Relaxed structures: BiMn2SbO6

In BiMn2SbO6, the spins of the Mn atoms were started parallel, alternating in sign from one plane of Mn to the next, or absent. The atoms, the lattice and the sizes of the moments relaxed in each state.

BiMn2SbO6 (R3), spins ferromagnetic, relaxed in PBEsol (VASP):
{"group": "R3", "cell": {"a": 5.519, "c": 13.716}, "sites": [["Bi", "3a", 0, 0, 0.9963], ["Mn", "3a", 0, 0, 0.2136], ["Mn", "3a", 0, 0, 0.7201], ["O", "9b", 0.1154, 0.7664, 0.7886], ["O", "9b", 0.1163, 0.3564, 0.2837], ["Sb", "3a", 0, 0, 0.507]]}

BiMn2SbO6 (R3), spins alternating (0001) planes, relaxed in PBEsol (VASP):
{"group": "R3", "cell": {"a": 5.492, "c": 13.644}, "sites": [["Bi", "3a", 0, 0, 0.0061], ["Mn", "3a", 0, 0, 0.2724], ["Mn", "3a", 0, 0, 0.7879], ["O", "9b", 0.0117, 0.4408, 0.0527], ["O", "9b", 0.0316, 0.5905, 0.5425], ["Sb", "3a", 0, 0, 0.4942]]}

BiMn2SbO6 (R3), no spin, relaxed in PBEsol (VASP):
{"group": "R3", "cell": {"a": 5.408, "c": 12.953}, "sites": [["Bi", "3a", 0, 0, 0.9848], ["Mn", "3a", 0, 0, 0.2137], ["Mn", "3a", 0, 0, 0.7217], ["O", "9b", 0.1019, 0.7574, 0.7918], ["O", "9b", 0.1082, 0.3562, 0.2865], ["Sb", "3a", 0, 0, 0.4987]]}
